Relaxed structures: Sn3Ge4S3Te4

One point defect at a time was put into Sn3Ge4S3Te4: S vacancy (site 1 of 3); Ge vacancy (site 1 of 4); S-on-Te antisite (site 3 of 4). The perfect cell has 42 atoms. Its lattice was held, and the atoms relaxed.

Sn3Ge4S3Te4 (Cm), relaxed in PBEsol:
{"group": "Cm", "cell": {"a": 7.311, "b": 4.122, "c": 23.565, "beta": 96.64}, "sites": [["Ge", "2a", 0.0871, 0.5, 0.7269], ["Ge", "2a", 0.2311, 0.5, 0.1581], ["Ge", "2a", 0.2871, 0, 0.8432], ["Ge", "2a", 0.4303, 0, 0.2743], ["S", "2a", 0.0338, 0, 0.2185], ["S", "2a", 0.3902, 0.5, 0.7874], ["S", "2a", 0.4653, 0, 0.5027], ["Sn", "2a", 0.1379, 0, 0.432], ["Sn", "2a", 0.3502, 0.5, 0.569], ["Sn", "2a", 0.4963, 0.5, 0.0004], ["Te", "2a", 0.1149, 0.5, 0.9181], ["Te", "2a", 0.192, 0, 0.6547], ["Te", "2a", 0.2574, 0.5, 0.3495], ["Te", "2a", 0.3373, 0, 0.0862]]}

A neutral S vacancy (site 1 of 3) in Sn3Ge4S3Te4 (Cm), 42-atom cell, relaxed in r2SCAN:
41
Lattice="3.9421 -6.2245 -0.0163 -3.9421 -6.2245 0.0163 3.8503 0 -23.4831" pbc="T T T"
Sn 3.805 -8.276 -23.443
Sn 3.805 -4.173 -23.443
Sn 7.751 -6.225 -23.347
Te 2.711 -6.225 -21.577
Te 2.68 -10.296 -21.476
Te 2.68 -2.153 -21.476
Ge 4.905 -6.225 -19.834
Ge 0.874 -8.556 -19.676
Ge 0.874 -3.893 -19.676
S 4.047 -8.179 -18.505
S 4.047 -4.27 -18.505
Ge 1.852 -6.225 -17.233
Ge 2.086 -10.441 -17.019
Ge 2.086 -2.009 -17.019
Te 1.091 -8.255 -15.463
Te 1.091 -4.194 -15.463
Te 5.022 -6.225 -15.405
Sn 3.326 -8.303 -13.406
Sn -0.587 -6.225 -13.397
Sn 3.326 -4.147 -13.406
S 2.355 -10.338 -11.898
S 2.397 -6.225 -11.93
S 2.355 -2.111 -11.898
Sn 4.45 -6.225 -10.17
Sn 0.48 -8.313 -10.143
Sn 0.48 -4.137 -10.143
Te 3.329 -8.287 -8.301
Te -0.618 -6.225 -8.257
Te 3.329 -4.162 -8.301
Ge 1.518 -10.4 -6.472
Ge 1.518 -2.049 -6.472
Ge 1.491 -6.225 -6.433
S 0.681 -8.31 -5.154
S 4.672 -6.225 -5.192
S 0.681 -4.139 -5.154
Ge 2.551 -8.313 -3.624
Ge -1.32 -6.225 -3.636
Ge 2.551 -4.136 -3.624
Te -2.293 -8.269 -1.947
Te 1.662 -6.225 -1.918
Te -2.293 -4.18 -1.947

A neutral S vacancy (site 1 of 3) in Sn3Ge4S3Te4 (Cm), 42-atom cell, relaxed in PBEsol:
41
Lattice="3.6549 -6.1832 0.0607 -3.6549 -6.1832 -0.0607 3.1117 0 -23.3591" pbc="T T T"
Sn 3.126 -8.22 -23.31
Sn -0.551 -6.183 -23.326
Sn 3.126 -4.146 -23.31
Te 2.012 -10.25 -21.333
Te 1.957 -6.183 -21.343
Te 2.012 -2.117 -21.333
Ge 0.517 -8.329 -19.579
Ge 4.172 -6.183 -19.645
Ge 0.517 -4.038 -19.579
S 3.244 -8.19 -18.351
S 3.244 -4.177 -18.351
Ge 1.553 -6.183 -17.261
Ge 1.699 -10.329 -17.03
Ge 1.699 -2.038 -17.03
Te 0.667 -8.211 -15.434
Te 4.251 -6.183 -15.357
Te 0.667 -4.155 -15.434
Sn -0.789 -6.183 -13.459
Sn 2.889 -8.245 -13.328
Sn 2.889 -4.121 -13.328
S 1.82 -10.29 -11.798
S 1.838 -6.183 -11.814
S 1.82 -2.076 -11.798
Sn 0.341 -8.256 -10.145
Sn 4 -6.183 -10.086
Sn 0.341 -4.11 -10.145
Te 2.862 -8.239 -8.156
Te -0.786 -6.183 -8.212
Te 2.862 -4.127 -8.156
Ge 1.374 -10.326 -6.408
Ge 1.358 -6.183 -6.397
Ge 1.374 -2.041 -6.408
S 0.42 -8.255 -5.099
S 0.42 -4.111 -5.099
S 4.113 -6.183 -5.02
Ge -1.179 -6.183 -3.685
Ge 2.433 -8.265 -3.63
Ge 2.433 -4.102 -3.63
Te 1.447 -10.32 -1.927
Te 1.46 -6.183 -1.948
Te 1.447 -2.047 -1.927

A neutral Ge vacancy (site 1 of 4) in Sn3Ge4S3Te4 (Cm), 42-atom cell, relaxed in r2SCAN:
41
Lattice="3.9421 -6.2245 -0.0163 -3.9421 -6.2245 0.0163 3.8503 0 -23.4831" pbc="T T T"
Sn 3.819 -8.281 -23.433
Sn 0.025 -6.225 -23.374
Sn 3.819 -4.168 -23.433
Te 2.71 -10.392 -21.68
Te 2.727 -6.225 -21.707
Te 2.71 -2.057 -21.68
Ge 0.846 -8.197 -19.802
Ge 0.846 -4.252 -19.802
S 3.936 -8.713 -18.493
S 0.031 -6.225 -18.489
S 3.936 -3.736 -18.493
Ge 1.899 -10.245 -17.092
Ge 1.899 -2.204 -17.092
Ge 1.969 -6.225 -17.02
Te 1.085 -8.232 -15.301
Te 4.953 -6.225 -15.325
Te 1.085 -4.217 -15.301
Sn 3.368 -8.253 -13.376
Sn 3.368 -4.196 -13.376
Sn -0.707 -6.225 -13.321
S 2.435 -6.225 -11.853
S 2.322 -10.381 -11.788
S 2.322 -2.068 -11.788
Sn 4.507 -6.225 -10.153
Sn 0.48 -8.3 -10.125
Sn 0.48 -4.149 -10.125
Te 3.36 -8.299 -8.276
Te 3.36 -4.15 -8.276
Te -0.59 -6.225 -8.226
Ge 1.533 -10.375 -6.456
Ge 1.533 -2.074 -6.456
Ge 1.536 -6.225 -6.442
S 0.717 -8.289 -5.169
S 4.648 -6.225 -5.193
S 0.717 -4.16 -5.169
Ge 2.585 -8.281 -3.636
Ge -1.345 -6.225 -3.621
Ge 2.585 -4.168 -3.636
Te -2.288 -8.294 -2.005
Te 1.669 -6.225 -2.018
Te -2.288 -4.155 -2.005

A neutral Ge vacancy (site 1 of 4) in Sn3Ge4S3Te4 (Cm), 42-atom cell, relaxed in PBEsol:
41
Lattice="3.6549 -6.1832 0.0607 -3.6549 -6.1832 -0.0607 3.1117 0 -23.3591" pbc="T T T"
Sn 3.151 -8.265 -23.344
Sn -0.445 -6.183 -23.349
Sn 3.151 -4.102 -23.344
Te 2.02 -6.183 -21.602
Te 2.002 -10.317 -21.518
Te 2.002 -2.05 -21.518
Ge 0.516 -8.189 -19.762
Ge 0.516 -4.177 -19.762
S 3.151 -8.563 -18.353
S -0.305 -6.183 -18.439
S 3.151 -3.803 -18.353
Ge 1.611 -10.175 -17.043
Ge 1.661 -6.183 -16.995
Ge 1.611 -2.192 -17.043
Te 0.621 -8.19 -15.305
Te 0.621 -4.176 -15.305
Te 4.282 -6.183 -15.158
Sn 2.898 -8.193 -13.307
Sn -0.837 -6.183 -13.296
Sn 2.898 -4.174 -13.307
S 1.783 -10.311 -11.681
S 1.835 -6.183 -11.728
S 1.783 -2.056 -11.681
Sn 0.323 -8.245 -10.119
Sn 4.017 -6.183 -10.064
Sn 0.323 -4.121 -10.119
Te -0.793 -6.183 -8.173
Te 2.866 -8.251 -8.126
Te 2.866 -4.116 -8.126
Ge 1.368 -10.306 -6.406
Ge 1.393 -6.183 -6.394
Ge 1.368 -2.061 -6.406
S 0.452 -8.222 -5.102
S 0.452 -4.145 -5.102
S 4.046 -6.183 -5.048
Ge -1.172 -6.183 -3.725
Ge 2.475 -8.229 -3.642
Ge 2.475 -4.137 -3.642
Te 1.464 -10.323 -1.995
Te 1.458 -6.183 -1.994
Te 1.464 -2.044 -1.995

A neutral S-on-Te antisite (site 3 of 4) in Sn3Ge4S3Te4 (Cm), 42-atom cell, relaxed in r2SCAN:
42
Lattice="3.9421 -6.2245 -0.0163 -3.9421 -6.2245 0.0163 3.8503 0 -23.4831" pbc="T T T"
Sn 3.805 -8.295 -23.472
Sn 3.805 -4.154 -23.472
Te 2.693 -10.375 -21.626
Te 2.679 -6.225 -21.603
Te 2.693 -2.074 -21.626
Ge 0.891 -8.291 -19.811
Ge 4.823 -6.225 -19.808
Ge 0.891 -4.158 -19.811
S 4.026 -8.296 -18.517
S 0.093 -6.225 -18.517
S 4.026 -4.153 -18.517
Ge 1.975 -10.363 -16.981
Ge 1.986 -6.225 -17.001
Ge 1.975 -2.086 -16.981
Te 1.082 -8.287 -15.313
Te 5.003 -6.225 -15.303
Te 1.082 -4.162 -15.313
Sn 3.354 -8.331 -13.3
Sn -0.665 -6.225 -13.27
Sn 3.354 -4.118 -13.3
S 2.302 -10.395 -11.775
S 2.54 -6.225 -11.79
S 2.302 -2.054 -11.775
Sn 4.563 -6.225 -10.095
Sn 0.473 -8.181 -10.014
Sn 0.473 -4.268 -10.014
Te 3.319 -8.341 -8.284
S -0.339 -6.225 -8.331
Te 3.319 -4.108 -8.284
Ge 1.439 -6.225 -6.686
Ge 1.501 -10.34 -6.458
Ge 1.501 -2.109 -6.458
S 0.703 -8.351 -5.255
S 0.703 -4.098 -5.255
S 4.52 -6.225 -5.17
Ge 2.595 -8.288 -3.711
Ge -1.46 -6.225 -3.678
Ge 2.595 -4.161 -3.711
Te 1.641 -6.225 -2.056
Te 1.64 -10.363 -2.011
Te 1.64 -2.086 -2.011
Sn 3.897 -6.225 -0.04

A neutral S-on-Te antisite (site 3 of 4) in Sn3Ge4S3Te4 (Cm), 42-atom cell, relaxed in PBEsol:
42
Lattice="3.6549 -6.1832 0.0607 -3.6549 -6.1832 -0.0607 3.1117 0 -23.3591" pbc="T T T"
Te 2.019 -10.304 -21.468
Te 2.01 -6.183 -21.467
Te 2.019 -2.063 -21.468
Ge 0.522 -8.253 -19.725
Ge 4.175 -6.183 -19.666
Ge 0.522 -4.114 -19.725
S 3.261 -8.247 -18.368
S -0.405 -6.183 -18.429
S 3.261 -4.12 -18.368
Ge 1.634 -10.299 -16.958
Ge 1.606 -6.183 -16.965
Ge 1.634 -2.067 -16.958
Te 0.639 -8.238 -15.282
Te 0.639 -4.128 -15.282
Te 4.294 -6.183 -15.224
Sn -0.814 -6.183 -13.308
Sn 2.885 -8.253 -13.207
Sn 2.885 -4.114 -13.207
S 1.787 -10.272 -11.692
S 1.93 -6.183 -11.653
S 1.787 -2.094 -11.692
Sn 0.285 -8.13 -9.995
Sn 4.088 -6.183 -10.003
Sn 0.285 -4.236 -9.995
S -0.653 -6.183 -8.272
Te 2.866 -8.24 -8.149
Te 2.866 -4.127 -8.149
Ge 1.179 -6.183 -6.628
Ge 1.388 -10.317 -6.423
Ge 1.388 -2.05 -6.423
S 0.45 -8.356 -5.192
S 0.45 -4.011 -5.192
S 4.041 -6.183 -5.061
Ge 2.475 -8.238 -3.711
Ge -1.271 -6.183 -3.737
Ge 2.475 -4.129 -3.711
Te 1.455 -10.299 -2.022
Te 1.441 -6.183 -2.03
Te 1.455 -2.067 -2.022
Sn -3.645 -6.183 -0.103
Sn 0.027 -8.234 -0.017
Sn 0.027 -4.133 -0.017
